Relaxed structures: InB4Sb5

One point defect at a time was put into InB4Sb5: B vacancy (site 2 of 2); Sb vacancy (next to 3 B); In-on-Sb antisite (next to 3 B). The perfect cell has 30 atoms. Its lattice was held, and the atoms relaxed.

InB4Sb5 (Cm), relaxed in PBEsol:
{"group": "Cm", "cell": {"a": 6.658, "b": 19.651, "c": 3.77, "beta": 124.48}, "sites": [["B", "4b", 0.4943, 0.2918, 0.9922], ["B", "4b", 0.4982, 0.1097, 0.995], ["In", "2a", 0.4882, 0.5, 0.9988], ["Sb", "2a", 0.3453, 0, 0.8555], ["Sb", "4b", 0.2315, 0.3809, 0.7285], ["Sb", "4b", 0.2343, 0.2003, 0.7321]]}

A neutral B vacancy (site 2 of 2) in InB4Sb5 (Cm), 30-atom cell, relaxed in PBEsol:
29
Lattice="-3.7693 0 -5.4878 7.5395 0 -5.4884 -1.8847 -9.8257 -2.7439" pbc="T T T"
B -0.018 -7.695 -10.936
Sb -1.911 -7.494 -9.698
Sb 1.894 -7.474 -9.679
Sb 1.892 -3.958 -9.691
Sb 1.974 -0.001 -9.091
In -2.02 -9.822 -8.269
B -1.902 -5.738 -8.259
B 1.903 -2.155 -8.255
B 1.904 -5.736 -8.23
Sb -3.834 -5.914 -6.983
Sb 0.004 -5.877 -6.97
Sb 3.774 -2.411 -6.957
Sb -0.002 -2.316 -6.982
Sb 3.833 -5.94 -6.946
Sb -0.017 -9.812 -6.368
B -3.774 -4.105 -5.55
B -0.001 -4.073 -5.558
In 3.82 -0.031 -5.58
B -0.018 -7.655 -5.514
B -3.737 -7.618 -5.451
B 3.754 -4.145 -5.497
Sb -1.853 -7.227 -4.166
Sb -1.878 -4.042 -4.244
Sb 1.867 -3.946 -4.205
Sb -1.938 -0.009 -3.446
In -1.793 -9.705 -2.919
B -1.893 -2.267 -2.769
B 1.869 -2.145 -2.765
Sb -0.01 -2.339 -1.47

A neutral B vacancy (site 2 of 2) in InB4Sb5 (Cm), 30-atom cell, relaxed in r2SCAN:
29
Lattice="-3.8378 0 -5.5265 7.6712 0 -5.5236 -1.9189 -9.8162 -2.7632" pbc="T T T"
Sb 0.043 -9.813 -11.933
B -0.034 -7.681 -11.009
Sb -1.939 -7.494 -9.754
Sb 1.921 -7.482 -9.761
Sb 1.916 -3.958 -9.764
In -1.995 -9.815 -8.314
B -1.923 -5.739 -8.301
B 1.922 -5.745 -8.29
B 1.93 -2.155 -8.311
Sb -3.872 -5.916 -7.031
Sb 0.012 -5.876 -7.019
Sb 3.863 -5.927 -6.994
Sb 3.833 -2.388 -7.011
Sb 0 -2.309 -7.027
Sb -0.007 -9.802 -6.414
B -3.843 -4.092 -5.592
B 0.003 -4.068 -5.59
In 3.865 -0.025 -5.602
B -3.797 -7.632 -5.484
B -0.007 -7.649 -5.534
B 3.808 -4.124 -5.536
Sb -1.915 -4.04 -4.302
Sb -1.882 -7.243 -4.205
Sb 1.902 -3.938 -4.224
Sb -1.95 -0.02 -3.551
In -1.869 -9.691 -2.887
B -1.927 -2.258 -2.777
B 1.902 -2.137 -2.762
Sb -0.014 -2.313 -1.478

A neutral Sb vacancy (next to 3 B) in InB4Sb5 (Cm), 30-atom cell, relaxed in PBEsol:
29
Lattice="-3.7693 0 -5.4878 7.5395 0 -5.4884 -1.8847 -9.8257 -2.7439" pbc="T T T"
B 3.686 -7.828 -10.959
B 0.042 -7.816 -10.927
Sb -1.866 -7.633 -9.681
Sb 1.89 -7.561 -9.631
Sb 1.907 -4.013 -9.62
Sb 2.27 -0.085 -9.186
B -1.885 -5.858 -8.216
B 5.642 -5.854 -8.179
B 1.9 -5.814 -8.183
B 1.927 -2.184 -8.193
B 5.65 -2.19 -8.168
Sb -3.783 -5.971 -6.89
Sb -0.005 -6.003 -6.872
Sb 3.784 -5.993 -6.861
Sb 3.785 -2.455 -6.886
Sb 0.003 -2.392 -6.929
B 0.003 -4.165 -5.473
B -3.769 -4.09 -5.504
In -0.163 -0.092 -5.451
In 3.934 -0.094 -5.496
B 0.048 -7.832 -5.444
B 3.763 -4.18 -5.419
In -1.908 -7.526 -4.304
Sb -1.885 -4.035 -4.134
Sb 1.861 -4.025 -4.111
Sb -2.291 -0.08 -3.674
Sb 1.902 -0.104 -3.618
B 1.848 -2.205 -2.661
Sb -0.017 -2.168 -1.305

A neutral Sb vacancy (next to 3 B) in InB4Sb5 (Cm), 30-atom cell, relaxed in r2SCAN:
29
Lattice="-3.8378 0 -5.5265 7.6712 0 -5.5236 -1.9189 -9.8162 -2.7632" pbc="T T T"
B 0.046 -7.808 -10.988
B 3.738 -7.82 -11.023
Sb -1.903 -7.639 -9.754
Sb 1.922 -7.564 -9.693
Sb 1.939 -4.007 -9.684
Sb 2.313 -0.082 -9.25
B -1.923 -5.86 -8.274
B 5.737 -5.86 -8.231
B 1.935 -5.813 -8.235
B 1.966 -2.179 -8.235
B 5.735 -2.188 -8.217
Sb -0.002 -2.376 -6.979
Sb -3.859 -5.967 -6.948
Sb -0.005 -5.998 -6.924
Sb 3.853 -5.987 -6.908
Sb 3.852 -2.439 -6.925
B 0.051 -7.825 -5.475
B 0.001 -4.155 -5.511
B 3.832 -4.17 -5.451
B -3.841 -4.075 -5.545
In -0.171 -0.091 -5.468
In 4.013 -0.091 -5.501
In -1.944 -7.536 -4.348
Sb -1.923 -4.035 -4.17
Sb 1.894 -4.024 -4.145
Sb -2.34 -0.075 -3.716
Sb 1.933 -0.103 -3.666
B 1.883 -2.201 -2.68
Sb -0.019 -2.161 -1.337

A neutral In-on-Sb antisite (next to 3 B) in InB4Sb5 (Cm), 30-atom cell, relaxed in PBEsol:
30
Lattice="-3.7693 0 -5.4878 7.5395 0 -5.4884 -1.8847 -9.8257 -2.7439" pbc="T T T"
B 0.016 -7.704 -10.961
B 3.706 -7.665 -11.029
Sb -1.897 -7.51 -9.722
Sb 1.907 -7.481 -9.694
Sb 1.9 -3.945 -9.683
Sb 2.012 -0.031 -9.06
B -1.892 -5.758 -8.258
B 1.901 -5.727 -8.255
B 5.637 -5.685 -8.234
B 1.891 -2.169 -8.205
B 5.655 -2.155 -8.224
Sb -3.806 -5.902 -6.968
Sb 0.013 -5.907 -6.958
Sb 3.788 -5.906 -6.937
Sb 3.782 -2.377 -6.931
Sb -0.009 -2.347 -6.943
Sb -3.879 -9.81 -6.278
Sb 0.003 -9.819 -6.339
B 0.048 -7.682 -5.541
B -3.762 -4.109 -5.519
B -0.006 -4.109 -5.51
B 3.764 -4.117 -5.481
In -0.082 -0.003 -5.523
In 3.846 -0.012 -5.542
In -1.885 -7.352 -4.328
Sb 1.874 -3.953 -4.186
Sb -1.894 -3.947 -4.19
In -1.875 -9.693 -3.003
B 1.875 -2.157 -2.741
Sb -0.004 -2.352 -1.444

A neutral In-on-Sb antisite (next to 3 B) in InB4Sb5 (Cm), 30-atom cell, relaxed in r2SCAN:
30
Lattice="-3.8378 0 -5.5265 7.6712 0 -5.5236 -1.9189 -9.8162 -2.7632" pbc="T T T"
B 3.771 -7.666 -11.09
B 0.007 -7.693 -11.035
Sb -1.928 -7.508 -9.79
Sb 1.932 -7.489 -9.773
Sb 1.925 -3.94 -9.754
Sb 2.004 -0.027 -9.153
B -1.926 -5.757 -8.311
B 1.929 -5.733 -8.317
B 5.739 -5.696 -8.283
B 1.916 -2.164 -8.261
B 5.753 -2.147 -8.274
Sb -3.874 -5.896 -7.014
Sb 0.013 -5.904 -7.003
Sb 3.852 -5.897 -6.992
Sb 3.842 -2.354 -6.99
Sb -0.01 -2.335 -6.991
Sb -3.917 -9.802 -6.374
Sb 0.007 -9.809 -6.399
B 0.051 -7.676 -5.561
B -3.83 -4.091 -5.553
In 3.888 -0.008 -5.568
B -0.006 -4.098 -5.544
B 3.827 -4.097 -5.525
In -0.049 -0.001 -5.55
In -1.918 -7.382 -4.349
Sb -1.926 -3.951 -4.219
Sb 1.908 -3.945 -4.215
In -1.919 -9.693 -2.964
B 1.909 -2.15 -2.747
Sb -0.005 -2.332 -1.457
